Relaxed structures: BaCuAs

Films of BaCuAs with (110) faces were cut to different thicknesses. Each has the bulk's composition, and bare surfaces. Indices refer to the conventional cell of the ordered crystal (I41md). The in-plane lattice was held at the bulk's, and all atoms relaxed.

BaCuAs (I41md), relaxed in HSE06:
{"group": "I4_1md", "cell": {"a": 4.469, "c": 15.105}, "sites": [["As", "4a", 0, 0, 0.1679], ["Ba", "4a", 0, 0, 0.7502], ["Cu", "4a", 0, 0, 0.3351]]}

The (110) surface of BaCuAs (I41md), 4.7 Å film, relaxed in HSE06:
9
Lattice="8.1869 0.016 0 -2.4509 5.8256 0 0 0 16.1249" pbc="T T F"
Ba 3.015 3.02 6.249
As 5.168 0.42 6.584
Cu 0.488 5.752 7.044
As 0.914 0.385 8.062
Ba 6.797 2.86 8.062
Cu 4.43 5.292 8.062
Cu 2.003 2.152 9.081
As 3.914 3.401 9.541
Ba 4.267 0.044 9.876

The (110) surface of BaCuAs (I41md), 4.7 Å film, relaxed in PBEsol:
9
Lattice="8.0253 0.0005 0 -2.4134 5.7364 0 0 0 16.1249" pbc="T T F"
Ba 2.933 2.958 6.246
As 5.082 0.413 6.603
Cu 0.481 5.645 7.109
As 0.87 0.366 8.062
Ba 6.696 2.817 8.062
Cu 4.309 5.189 8.062
Cu 1.959 2.133 9.016
As 3.848 3.344 9.522
Ba 4.166 0.028 9.878

The (110) surface of BaCuAs (I41md), 4.7 Å film, relaxed in r2SCAN:
9
Lattice="8.1308 -0.0039 0 -2.4483 5.8193 0 0 0 16.1249" pbc="T T F"
Ba 2.975 3.006 6.211
As 5.134 0.401 6.599
Cu 0.483 5.751 7.112
As 0.889 0.374 8.062
Ba 6.774 2.85 8.062
Cu 4.368 5.262 8.062
Cu 2 2.143 9.013
As 3.876 3.39 9.526
Ba 4.229 0.025 9.914

The (110) surface of BaCuAs (I41md), 6.2 Å film, relaxed in HSE06:
12
Lattice="8.1869 0.016 0 -2.4509 5.8256 0 0 0 17.6874" pbc="T T F"
Ba 2.99 2.848 6.516
As 5.204 0.286 6.614
Cu 0.532 5.606 7.009
Ba 6.928 2.883 7.762
As 1.037 0.538 8.065
Cu 4.521 5.334 8.088
Cu 1.653 2.414 9.599
As 3.905 3.458 9.622
Ba 1.609 5.788 9.925
Cu 5.851 2.702 10.678
As -0.115 3.19 11.074
Ba -2.329 5.753 11.171

The (110) surface of BaCuAs (I41md), 6.2 Å film, relaxed in PBEsol:
12
Lattice="8.0253 0.0005 0 -2.4134 5.7364 0 0 0 17.6874" pbc="T T F"
Ba 2.899 2.782 6.533
As 5.122 0.279 6.663
Cu 0.528 5.49 7.098
Ba 6.799 2.855 7.726
As 1 0.529 8.092
Cu 4.414 5.238 8.127
Cu 1.608 2.369 9.56
As 3.806 3.398 9.596
Ba 1.579 5.723 9.961
Cu 5.747 2.622 10.589
As -0.098 3.147 11.025
Ba -2.321 5.65 11.155

The (110) surface of BaCuAs (I41md), 6.2 Å film, relaxed in r2SCAN:
12
Lattice="8.1308 -0.0039 0 -2.4483 5.8193 0 0 0 17.6874" pbc="T T F"
Ba 2.943 2.826 6.497
As 5.175 0.263 6.64
Cu 0.53 5.593 7.08
Ba 6.887 2.882 7.719
As 1.019 0.536 8.075
Cu 4.471 5.307 8.108
Cu 1.629 2.399 9.58
As 3.861 3.443 9.612
Ba 1.598 5.794 9.969
Cu 5.819 2.682 10.608
As -0.114 3.175 11.048
Ba -2.347 5.737 11.19

The (110) surface of BaCuAs (I41md), 7.8 Å film, relaxed in HSE06:
15
Lattice="8.1869 0.016 0 -2.4509 5.8256 0 0 0 19.2499" pbc="T T F"
As 5.196 0.34 6.447
Ba 2.994 2.915 6.44
Cu 0.47 5.689 6.84
Ba 6.867 2.963 8.006
Cu 4.494 5.395 7.995
As 1.008 0.599 8.058
Ba 4.112 0.016 9.625
Cu 1.685 2.423 9.625
As 4.011 3.402 9.625
As -0.092 3.215 11.192
Ba 5.694 5.75 11.243
Cu 5.773 2.353 11.255
Cu 0.719 5.096 12.41
As 5.102 0.563 12.802
Ba 2.952 3.015 12.81

The (110) surface of BaCuAs (I41md), 7.8 Å film, relaxed in PBEsol:
15
Lattice="8.0253 0.0005 0 -2.4134 5.7364 0 0 0 19.2499" pbc="T T F"
As 5.128 0.329 6.496
Ba 2.908 2.849 6.481
Cu 0.468 5.584 6.909
Ba 6.74 2.919 7.992
As 0.976 0.584 8.096
Cu 4.385 5.273 8.062
Ba 4.032 0.008 9.625
Cu 1.638 2.377 9.625
As 3.918 3.336 9.625
Cu 5.629 2.316 11.188
As -0.107 3.158 11.154
Ba 5.593 5.645 11.258
Cu 0.699 5.035 12.341
As 5.028 0.568 12.754
Ba 2.863 2.955 12.769

The (110) surface of BaCuAs (I41md), 7.8 Å film, relaxed in r2SCAN:
15
Lattice="8.1308 -0.0039 0 -2.4483 5.8193 0 0 0 19.2499" pbc="T T F"
Ba 2.947 2.893 6.421
As 5.176 0.316 6.46
Cu 0.469 5.682 6.885
Ba 6.823 2.952 7.98
Cu 4.444 5.356 8.022
As 0.994 0.597 8.066
Ba 4.09 0.008 9.625
Cu 1.661 2.411 9.625
As 3.968 3.382 9.625
Cu 5.712 2.342 11.228
As -0.102 3.202 11.184
Ba 5.657 5.723 11.27
Cu 0.717 5.091 12.365
As 5.069 0.57 12.79
Ba 2.904 2.993 12.829

The (110) surface of BaCuAs (I41md), 9.4 Å film, relaxed in HSE06:
18
Lattice="8.1869 0.016 0 -2.4509 5.8256 0 0 0 20.8123" pbc="T T F"
Ba 3.016 2.857 6.428
As 5.218 0.285 6.488
Cu 0.516 5.639 6.88
As 1.02 0.592 7.966
Ba 6.884 2.933 7.97
Cu 4.514 5.341 7.979
Cu 1.688 2.395 9.592
As 4.019 3.338 9.628
Ba 1.671 5.771 9.743
Ba -2.422 5.763 11.07
Cu 5.781 2.403 11.221
As -0.074 3.33 11.184
As 5.113 0.6 12.847
Ba 2.79 2.925 12.842
Cu 0.421 5.333 12.834
Cu 4.609 5.647 13.932
As 1.125 0.277 14.324
Ba -1.077 2.849 14.384

The (110) surface of BaCuAs (I41md), 9.4 Å film, relaxed in PBEsol:
18
Lattice="8.0253 0.0005 0 -2.4134 5.7364 0 0 0 20.8123" pbc="T T F"
Ba 2.935 2.796 6.48
As 5.151 0.278 6.551
Cu 0.514 5.535 6.957
As 0.986 0.583 7.999
Ba 6.76 2.899 7.979
Cu 4.405 5.213 8.056
Cu 1.633 2.36 9.607
As 3.923 3.279 9.64
Ba 1.621 5.687 9.754
Ba -2.392 5.687 11.058
Cu 5.646 2.36 11.205
As -0.09 3.278 11.172
As 4.999 0.583 12.813
Ba 2.748 2.899 12.833
Cu 0.392 5.213 12.756
Cu 4.527 5.535 13.856
As 1.139 0.278 14.262
Ba -1.078 2.796 14.333

The (110) surface of BaCuAs (I41md), 9.4 Å film, relaxed in r2SCAN:
18
Lattice="8.1308 -0.0039 0 -2.4483 5.8193 0 0 0 20.8123" pbc="T T F"
Ba 2.973 2.837 6.411
As 5.197 0.263 6.504
Cu 0.515 5.631 6.927
As 1.006 0.591 7.962
Ba 6.843 2.928 7.951
Cu 4.463 5.302 7.999
Cu 1.662 2.39 9.597
As 3.976 3.318 9.629
Ba 1.645 5.761 9.753
Ba -2.42 5.763 11.059
Cu 5.728 2.388 11.216
As -0.09 3.32 11.183
As 5.071 0.589 12.85
Cu 0.397 5.303 12.814
Ba 2.777 2.93 12.861
Cu 4.581 5.629 13.885
As 1.131 0.265 14.308
Ba -1.092 2.839 14.401
